Relaxed structures: Sc3Zn7Ga2

In Sc3Zn7Ga2, one Ga atom in 6 was replaced by Ge or Cd. All runs used one cell of 36 atoms, in which the atoms and the lattice relaxed.

Sc3Zn7Ga2 (C2/m), relaxed in PBEsol:
{"group": "C2/m", "cell": {"a": 9.006, "b": 5.201, "c": 8.774, "beta": 109.92}, "sites": [["Ga", "4i", 0.1652, 0.5, 0.9952], ["Sc", "2a", 0, 0, 0], ["Sc", "4i", 0.142, 0, 0.4262], ["Zn", "2d", 0, 0.5, 0.5], ["Zn", "4i", 0.0889, 0.5, 0.2558], ["Zn", "8j", 0.1663, 0.2444, 0.744]]}

Ge substituting for Ga in Sc3Zn7Ga2 (C2/m), 1 in 6, relaxed in r2SCAN:
36
Lattice="-2.6153 -1.51 -8.2895 -0.0004 9.0825 -0.004 7.8655 -4.5417 -0.004" pbc="T T T"
Ga 2.63 1.523 -8.257
Sc -0.104 2.968 -8.282
Ga 0.012 6.058 -8.257
Ge 5.249 -3.025 -8.241
Zn 3.886 -3.812 -6.196
Zn 0.001 -1.482 -6.164
Zn 5.25 -1.456 -6.195
Zn -1.257 0.733 -6.191
Zn 3.96 0.742 -6.168
Zn 1.29 0.75 -6.169
Zn 2.621 3.057 -6.168
Zn -1.327 5.284 -6.169
Zn 1.336 5.283 -6.168
Sc 2.635 -1.518 -4.756
Sc 5.247 3.041 -4.76
Sc -0.007 3.024 -4.749
Zn 5.246 -3.027 -4.174
Zn 2.627 1.515 -4.148
Zn 0.003 6.059 -4.148
Sc 0.006 0.001 -3.535
Sc 5.247 0.004 -3.539
Sc 2.62 4.54 -3.535
Zn 6.568 -2.263 -2.105
Zn 3.915 -2.238 -2.138
Zn 2.612 -0.038 -2.132
Zn 1.296 2.278 -2.095
Zn 3.959 2.304 -2.129
Zn 6.517 2.281 -2.136
Zn -0.001 4.525 -2.095
Zn 5.263 4.509 -2.142
Zn 1.353 6.818 -2.129
Sc 5.355 -0.062 -0.009
Sc 0.002 0.128 -0.005
Ga 2.754 1.432 -0.041
Ga 5.108 5.977 -0.049
Ga -0.005 6.211 -0.041

Ge substituting for Ga in Sc3Zn7Ga2 (C2/m), 1 in 6, relaxed in PBEsol:
36
Lattice="-2.5975 -1.4997 -8.2501 -0.0004 9.0196 -0.0038 7.811 -4.5101 -0.0038" pbc="T T T"
Ge 5.213 -3.004 -8.204
Ga 2.612 1.511 -8.216
Sc -0.09 2.955 -8.245
Ga 0.011 6.016 -8.216
Zn 3.862 -3.784 -6.157
Zn 5.213 -1.449 -6.156
Zn -1.252 0.729 -6.152
Zn 0.004 -1.471 -6.128
Zn 1.282 0.742 -6.133
Zn 3.935 0.739 -6.132
Zn 2.601 3.037 -6.132
Zn -1.321 5.249 -6.133
Zn 1.327 5.244 -6.132
Sc 2.616 -1.507 -4.735
Sc -0.006 3.003 -4.729
Sc 5.21 3.019 -4.739
Zn 5.209 -3.006 -4.151
Zn 2.608 1.505 -4.127
Zn 0.003 6.016 -4.127
Sc 0.006 0 -3.517
Sc 5.21 0.004 -3.521
Sc 2.602 4.509 -3.517
Zn 3.886 -2.225 -2.133
Zn 6.525 -2.246 -2.106
Zn 2.597 -0.037 -2.127
Zn 1.285 2.264 -2.097
Zn 3.933 2.286 -2.124
Zn 6.473 2.267 -2.131
Zn -0.001 4.491 -2.097
Zn 5.223 4.478 -2.137
Zn 1.342 6.773 -2.124
Sc 5.303 -0.053 -0.006
Sc 0.002 0.11 -0.003
Ga 2.713 1.435 -0.041
Ga 5.094 5.948 -0.048
Ga -0.004 6.142 -0.041

Ge substituting for Ga in Sc3Zn7Ga2 (C2/m), 1 in 6, relaxed in HSE06:
36
Lattice="-2.6441 -1.5266 -8.3761 -0.0003 9.1857 -0.0047 7.9549 -4.5931 -0.0047" pbc="T T T"
Sc -0.131 2.987 -8.363
Ge 5.313 -3.057 -8.326
Ga 2.66 1.542 -8.344
Ga 0.014 6.126 -8.344
Zn 3.929 -3.856 -6.273
Zn 5.312 -1.469 -6.271
Zn -1.268 0.742 -6.267
Zn -0.004 -1.498 -6.226
Zn 4.004 0.746 -6.23
Zn 1.302 0.764 -6.231
Zn 2.655 3.094 -6.231
Zn -1.339 5.338 -6.231
Zn 1.355 5.345 -6.231
Sc 2.668 -1.536 -4.803
Sc -0.009 3.057 -4.795
Sc 5.307 3.078 -4.808
Zn 5.308 -3.059 -4.223
Zn 2.655 1.534 -4.19
Zn 0.004 6.125 -4.19
Sc 0.005 0.003 -3.576
Sc 5.308 0.003 -3.58
Sc 2.651 4.592 -3.574
Zn 3.961 -2.256 -2.167
Zn 2.636 -0.04 -2.159
Zn 4.003 2.337 -2.154
Zn 6.587 2.303 -2.164
Zn 5.33 4.559 -2.172
Zn 1.374 6.891 -2.154
Zn 6.643 -2.289 -2.116
Zn 1.312 2.304 -2.103
Zn 0 4.577 -2.103
Ga 5.135 6.026 -0.052
Sc 5.444 -0.079 -0.012
Sc 0.002 0.161 -0.007
Ga 2.816 1.429 -0.041
Ga -0.006 6.318 -0.041

Ge substituting for Ga in Sc3Zn7Ga2 (C2/m), 1 in 6, relaxed in HSE12s:
36
Lattice="-2.6531 -1.5318 -8.4093 -0.0005 9.2183 -0.0049 7.9831 -4.6096 -0.0049" pbc="T T T"
Ge 5.332 -3.067 -8.36
Ga 2.67 1.547 -8.378
Sc -0.134 2.996 -8.397
Ga 0.014 6.148 -8.378
Zn 3.944 -3.869 -6.303
Zn -0.003 -1.504 -6.252
Zn 5.33 -1.475 -6.3
Zn -1.273 0.744 -6.295
Zn 4.018 0.749 -6.257
Zn 1.306 0.767 -6.257
Zn 2.664 3.105 -6.257
Zn -1.344 5.357 -6.257
Zn 1.36 5.364 -6.257
Sc 2.677 -1.542 -4.817
Sc -0.009 3.068 -4.809
Sc 5.326 3.089 -4.822
Zn 5.327 -3.07 -4.24
Zn 2.664 1.54 -4.207
Zn 0.005 6.146 -4.207
Sc 0.006 0.005 -3.594
Sc 5.329 0.002 -3.599
Sc 2.658 4.608 -3.594
Zn 3.974 -2.266 -2.175
Zn 2.648 -0.04 -2.166
Zn 4.019 2.343 -2.161
Zn 6.611 2.313 -2.171
Zn 5.347 4.574 -2.18
Zn 1.378 6.918 -2.161
Zn 6.666 -2.297 -2.12
Zn 1.317 2.312 -2.107
Zn 0 4.594 -2.107
Ga 5.149 6.045 -0.053
Sc 5.465 -0.081 -0.012
Sc 0.002 0.165 -0.007
Ga 2.83 1.432 -0.041
Ga -0.006 6.344 -0.041

Cd substituting for Ga in Sc3Zn7Ga2 (C2/m), 1 in 6, relaxed in r2SCAN:
36
Lattice="-2.6201 -1.5127 -8.3366 -0.0008 9.0874 -0.0018 7.8695 -4.5444 -0.0018" pbc="T T T"
Cd 5.255 -3.025 -8.291
Sc 2.529 -1.462 -8.336
Ga 2.626 1.508 -8.304
Sc 5.244 2.921 -8.338
Ga -0.004 6.064 -8.304
Zn -0.005 -1.482 -6.225
Zn 1.284 0.749 -6.226
Zn 3.96 0.736 -6.227
Zn 2.631 3.059 -6.229
Zn -1.333 5.282 -6.226
Zn 1.341 5.293 -6.229
Zn 3.886 -3.815 -6.13
Zn 5.244 -1.456 -6.128
Zn -1.261 0.726 -6.126
Sc 2.608 -1.505 -4.779
Sc 0.017 3.039 -4.785
Sc 5.247 3.011 -4.781
Zn 2.644 1.505 -4.183
Zn 0.002 6.081 -4.183
Zn 5.227 -3.041 -4.149
Sc -0.002 -0.008 -3.554
Sc 5.238 0.002 -3.556
Sc 2.635 4.551 -3.554
Zn 6.583 -2.258 -2.197
Zn 1.295 2.287 -2.211
Zn 0.005 4.522 -2.211
Zn 3.905 -2.256 -2.107
Zn 2.625 -0.029 -2.117
Zn 3.963 2.283 -2.122
Zn 6.533 2.287 -2.119
Zn 5.244 4.509 -2.109
Zn 1.335 6.835 -2.122
Ga 5.333 -2.98 -0.041
Ga 2.538 1.567 -0.045
Sc 2.726 4.603 -0.004
Ga 0.002 5.959 -0.045

Cd substituting for Ga in Sc3Zn7Ga2 (C2/m), 1 in 6, relaxed in PBEsol:
36
Lattice="-2.6024 -1.5025 -8.2969 -0.0001 9.0243 -0.0016 7.8152 -4.5122 -0.0016" pbc="T T T"
Cd 5.219 -3.003 -8.251
Sc 2.516 -1.455 -8.297
Ga 2.608 1.497 -8.263
Sc 5.208 2.907 -8.299
Ga -0.005 6.022 -8.263
Zn -0.005 -1.471 -6.189
Zn 1.274 0.744 -6.188
Zn 3.933 0.731 -6.19
Zn 2.613 3.038 -6.191
Zn -1.324 5.244 -6.188
Zn 1.332 5.256 -6.191
Zn 3.861 -3.787 -6.096
Zn 5.208 -1.448 -6.093
Zn -1.255 0.722 -6.091
Sc 2.589 -1.494 -4.757
Sc 0.018 3.019 -4.765
Sc 5.211 2.989 -4.758
Zn 2.626 1.494 -4.164
Zn 0.002 6.039 -4.164
Zn 5.191 -3.019 -4.127
Sc -0.003 -0.008 -3.537
Sc 5.202 0.002 -3.538
Sc 2.618 4.519 -3.537
Zn 6.54 -2.241 -2.19
Zn 1.285 2.272 -2.204
Zn 0.005 4.489 -2.204
Zn 3.878 -2.239 -2.104
Zn 2.606 -0.029 -2.116
Zn 3.936 2.268 -2.12
Zn 6.488 2.271 -2.118
Zn 5.21 4.478 -2.106
Zn 1.327 6.787 -2.12
Ga 5.292 -2.961 -0.04
Ga 2.526 1.553 -0.045
Sc 2.703 4.569 -0.006
Ga 0.002 5.923 -0.045

Cd substituting for Ga in Sc3Zn7Ga2 (C2/m), 1 in 6, relaxed in HSE06:
36
Lattice="-2.6494 -1.5296 -8.425 -0.0019 9.1899 -0.0016 7.9578 -4.5966 -0.0016" pbc="T T T"
Cd 5.314 -3.059 -8.38
Sc 2.549 -1.476 -8.423
Ga 2.655 1.523 -8.392
Sc 5.301 2.945 -8.425
Sc 0.116 3.13 -8.426
Ga -0.007 6.134 -8.392
Zn -0.008 -1.497 -6.295
Zn 4.004 0.74 -6.297
Zn 1.297 0.759 -6.295
Zn 2.662 3.094 -6.3
Zn -1.348 5.339 -6.295
Zn 1.357 5.354 -6.3
Zn 3.93 -3.859 -6.193
Zn 5.303 -1.474 -6.191
Zn -1.276 0.735 -6.19
Sc 2.634 -1.521 -4.829
Sc 5.304 3.041 -4.831
Sc 0.02 3.075 -4.83
Zn 5.282 -3.078 -4.19
Zn 2.676 1.52 -4.227
Zn 0.001 6.153 -4.227
Sc -0.004 -0.009 -3.595
Sc 5.295 0 -3.596
Sc 2.667 4.604 -3.593
Zn 6.659 -2.283 -2.222
Zn 1.307 2.315 -2.237
Zn 0.005 4.57 -2.237
Zn 3.948 -2.28 -2.125
Zn 2.651 -0.03 -2.135
Zn 4.007 2.308 -2.141
Zn 6.604 2.31 -2.137
Zn 5.304 4.558 -2.127
Zn 1.349 6.912 -2.141
Ga 5.402 -3.008 -0.041
Ga 2.556 1.591 -0.045
Ga 0.002 6.013 -0.045

Cd substituting for Ga in Sc3Zn7Ga2 (C2/m), 1 in 6, relaxed in HSE12s:
36
Lattice="-2.6586 -1.535 -8.4591 -0.0011 9.2226 -0.002 7.9865 -4.6123 -0.002" pbc="T T T"
Sc 2.561 -1.482 -8.457
Sc 5.321 2.958 -8.459
Sc 0.115 3.141 -8.46
Cd 5.333 -3.07 -8.415
Ga 2.668 1.529 -8.427
Ga -0.004 6.157 -8.427
Zn -0.008 -1.502 -6.321
Zn 4.019 0.743 -6.323
Zn 1.302 0.761 -6.323
Zn 2.672 3.105 -6.327
Zn -1.353 5.358 -6.323
Zn 1.363 5.373 -6.327
Zn 3.945 -3.871 -6.222
Zn 5.324 -1.48 -6.22
Zn -1.281 0.739 -6.218
Sc 2.646 -1.528 -4.844
Sc 0.019 3.085 -4.844
Sc 5.324 3.055 -4.846
Zn 5.302 -3.088 -4.207
Zn 2.685 1.526 -4.244
Zn 0.002 6.174 -4.244
Sc -0.003 -0.009 -3.615
Sc 5.315 0.001 -3.617
Sc 2.677 4.62 -3.615
Zn 6.683 -2.291 -2.229
Zn 1.313 2.323 -2.243
Zn 0.006 4.587 -2.243
Zn 3.963 -2.288 -2.133
Zn 2.661 -0.03 -2.144
Zn 4.022 2.317 -2.148
Zn 6.629 2.319 -2.146
Zn 5.324 4.575 -2.135
Zn 1.355 6.937 -2.148
Ga 5.418 -3.021 -0.041
Ga 2.568 1.593 -0.045
Ga 0.001 6.039 -0.045
